Relaxed structures: AgLiTa2S6

Hydrostatic pressure was applied to AgLiTa2S6. The atoms and the lattice relaxed at each pressure.

AgLiTa2S6 (Cmmm), unstable to distortion according to a learned potential, relaxed in rev-vdW-DF2 (CP2K):
{"group": "Cmmm", "cell": {"a": 9.171, "b": 9.199, "c": 4.751}, "sites": [["Ag", "2d", 0, 0, 0.5], ["Li", "2c", 0, 0.5, 0.5], ["S", "4f", 0.25, 0.25, 0.5], ["S", "4g", 0.1606, 0, 0], ["S", "4i", 0, 0.3404, 0], ["Ta", "4e", 0.25, 0.25, 0]]}

AgLiTa2S6 (Cmmm), at 1.5 GPa, relaxed in r2SCAN (VASP):
{"group": "Cmmm", "cell": {"a": 9.122, "b": 9.14, "c": 4.735}, "sites": [["Ag", "2d", 0, 0, 0.5], ["Li", "2c", 0, 0.5, 0.5], ["S", "4f", 0.25, 0.25, 0.5], ["S", "4g", 0.1596, 0, 0], ["S", "4i", 0, 0.3416, 0], ["Ta", "4e", 0.25, 0.25, 0]]}

AgLiTa2S6 (Cmmm), at 1.5 GPa, relaxed in PBEsol (VASP):
{"group": "Cmmm", "cell": {"a": 8.992, "b": 9.02, "c": 4.703}, "sites": [["Ag", "2d", 0, 0, 0.5], ["Li", "2c", 0, 0.5, 0.5], ["S", "4f", 0.25, 0.25, 0.5], ["S", "4g", 0.1537, 0, 0], ["S", "4i", 0, 0.3475, 0], ["Ta", "4e", 0.25, 0.25, 0]]}

AgLiTa2S6 (Cmmm), at 1.5 GPa, relaxed in rev-vdW-DF2 (CP2K):
{"group": "Cmmm", "cell": {"a": 9.108, "b": 9.132, "c": 4.736}, "sites": [["Ag", "2d", 0, 0, 0.5], ["Li", "2c", 0, 0.5, 0.5], ["S", "4f", 0.25, 0.25, 0.5], ["S", "4g", 0.1592, 0, 0], ["S", "4i", 0, 0.3425, 0], ["Ta", "4e", 0.25, 0.25, 0]]}

AgLiTa2S6 (Cmmm), at 3 GPa, relaxed in r2SCAN (VASP):
{"group": "Cmmm", "cell": {"a": 9.061, "b": 9.076, "c": 4.723}, "sites": [["Ag", "2d", 0, 0, 0.5], ["Li", "2c", 0, 0.5, 0.5], ["S", "4f", 0.25, 0.25, 0.5], ["S", "4g", 0.158, 0, 0], ["S", "4i", 0, 0.3438, 0], ["Ta", "4e", 0.25, 0.25, 0]]}

AgLiTa2S6 (Cmmm), at 3 GPa, relaxed in PBEsol (VASP):
{"group": "Cmmm", "cell": {"a": 8.933, "b": 8.962, "c": 4.691}, "sites": [["Ag", "2d", 0, 0, 0.5], ["Li", "2c", 0, 0.5, 0.5], ["S", "4f", 0.25, 0.25, 0.5], ["S", "4g", 0.1525, 0, 0], ["S", "4i", 0, 0.3494, 0], ["Ta", "4e", 0.25, 0.25, 0]]}

AgLiTa2S6 (Cmmm), at 3 GPa, relaxed in rev-vdW-DF2 (CP2K):
{"group": "Cmmm", "cell": {"a": 9.049, "b": 9.071, "c": 4.722}, "sites": [["Ag", "2d", 0, 0, 0.5], ["Li", "2c", 0, 0.5, 0.5], ["S", "4f", 0.25, 0.25, 0.5], ["S", "4g", 0.1578, 0, 0], ["S", "4i", 0, 0.3445, 0], ["Ta", "4e", 0.25, 0.25, 0]]}

AgLiTa2S6 (Cmmm), at 4.5 GPa, relaxed in r2SCAN (VASP):
{"group": "Cmmm", "cell": {"a": 9.003, "b": 9.018, "c": 4.711}, "sites": [["Ag", "2d", 0, 0, 0.5], ["Li", "2c", 0, 0.5, 0.5], ["S", "4f", 0.25, 0.25, 0.5], ["S", "4g", 0.1565, 0, 0], ["S", "4i", 0, 0.3457, 0], ["Ta", "4e", 0.25, 0.25, 0]]}

AgLiTa2S6 (Cmmm), at 4.5 GPa, relaxed in PBEsol (VASP):
{"group": "Cmmm", "cell": {"a": 8.879, "b": 8.908, "c": 4.679}, "sites": [["Ag", "2d", 0, 0, 0.5], ["Li", "2c", 0, 0.5, 0.5], ["S", "4f", 0.25, 0.25, 0.5], ["S", "4g", 0.1513, 0, 0], ["S", "4i", 0, 0.3511, 0], ["Ta", "4e", 0.25, 0.25, 0]]}

AgLiTa2S6 (Cmmm), at 4.5 GPa, relaxed in rev-vdW-DF2 (CP2K):
{"group": "Cmmm", "cell": {"a": 8.993, "b": 9.015, "c": 4.709}, "sites": [["Ag", "2d", 0, 0, 0.5], ["Li", "2c", 0, 0.5, 0.5], ["S", "4f", 0.25, 0.25, 0.5], ["S", "4g", 0.1565, 0, 0], ["S", "4i", 0, 0.3462, 0], ["Ta", "4e", 0.25, 0.25, 0]]}

AgLiTa2S6 (Cmmm), at 6 GPa, relaxed in r2SCAN (VASP):
{"group": "Cmmm", "cell": {"a": 8.948, "b": 8.965, "c": 4.699}, "sites": [["Ag", "2d", 0, 0, 0.5], ["Li", "2c", 0, 0.5, 0.5], ["S", "4f", 0.25, 0.25, 0.5], ["S", "4g", 0.1552, 0, 0], ["S", "4i", 0, 0.3475, 0], ["Ta", "4e", 0.25, 0.25, 0]]}

AgLiTa2S6 (Cmmm), at 6 GPa, relaxed in PBEsol (VASP):
{"group": "Cmmm", "cell": {"a": 8.828, "b": 8.858, "c": 4.668}, "sites": [["Ag", "2d", 0, 0, 0.5], ["Li", "2c", 0, 0.5, 0.5], ["S", "4f", 0.25, 0.25, 0.5], ["S", "4g", 0.1502, 0, 0], ["S", "4i", 0, 0.3527, 0], ["Ta", "4e", 0.25, 0.25, 0]]}

AgLiTa2S6 (Cmmm), at 6 GPa, relaxed in rev-vdW-DF2 (CP2K):
{"group": "Cmmm", "cell": {"a": 8.94, "b": 8.962, "c": 4.697}, "sites": [["Ag", "2d", 0, 0, 0.5], ["Li", "2c", 0, 0.5, 0.5], ["S", "4f", 0.25, 0.25, 0.5], ["S", "4g", 0.1553, 0, 0], ["S", "4i", 0, 0.3479, 0], ["Ta", "4e", 0.25, 0.25, 0]]}
